Computed properties of Ru2Ga2Ge (P-3m1)

This crystal was built from Co2Ga2Ge (P-3m1) by replacing Co by Ru.

VASP relaxed the cell in r2SCAN, with PBE PAW potentials (Ga_d, Ge_d, Ru_pv), a 500 eV cutoff, Gaussian smearing of 0.1 eV. That geometry also served for RPA@r2SCAN (VASP). A copy was also relaxed with the machine-learned potential MACE-MPA-0.

Computing times, on virtual CPUs of a shared Intel Xeon server
Method | k-points | One run
r2SCAN (VASP) | 11×11×8 | not given
r2SCAN (GPAW) | 11×11×8 | 2.1 min on 8 CPUs
RPA@r2SCAN (VASP) | n/a | not given
MACE-MPA-0 | n/a | under 1 s on 1 CPU
PBEsol+DMFT (w2dynamics) | 14×14×10 | not given
One run is the wall time to compute the 5-atom cell from scratch, at fixed geometry with those k-points, plus any analysis of its bands, orbitals and charges, which differs between methods. The RPA's time for a cell covers about twenty starts of its program, on the primitive cell and several k-meshes, which count as one run. DMFT's k-points and times are for primitive cells, which can have fewer atoms, and one run covers its bands and all the iterations of its loop.

The RPA's numerical error is about 5 meV per atom in a crystal with a clear gap and 15 in one without, or at times three times that, so it doesn't resolve smaller differences. The density of states is a broadened average over interpolated bands, and can be 20% or more from the value at the Fermi level itself.

Method | Formation energy (eV/atom) | Volume per atom (Å³) | Bulk modulus (GPa) | Density of states at E_F (states/eV per atom)
r2SCAN | −0.216 | 15.52 | n/a | 0.48
RPA@r2SCAN | −0.194 | n/a | n/a | n/a
MACE-MPA-0 | −0.219 | 16.10 | 135 | n/a

It has no band gap in r2SCAN, and the states at the Fermi level are mainly Ru d. Dynamical mean-field theory (PBEsol+DMFT in w2dynamics; U = 4.7 eV and J = 0.62 eV on Ru d) describes the paramagnet at 600 K. Such results depend on U and J. The paramagnet is a Fermi liquid. It has a mass enhancement of 1.1 and no large unscreened d moment.

At 0 K, MACE-MPA-0 finds no imaginary vibration in a supercell of 40 atoms.

The crystal is trigonal (P-3m1). Its primitive cell in fractional coordinates:
a, b, c = 4.163, 4.163, 5.171 Å; α, β, γ = 90°, 90°, 120°
Ru 0.3333 0.6667 0.1381
Ru 0.6667 0.3333 0.8619
Ga 0.3333 0.6667 0.6251
Ga 0.6667 0.3333 0.3749
Ge 0 0 0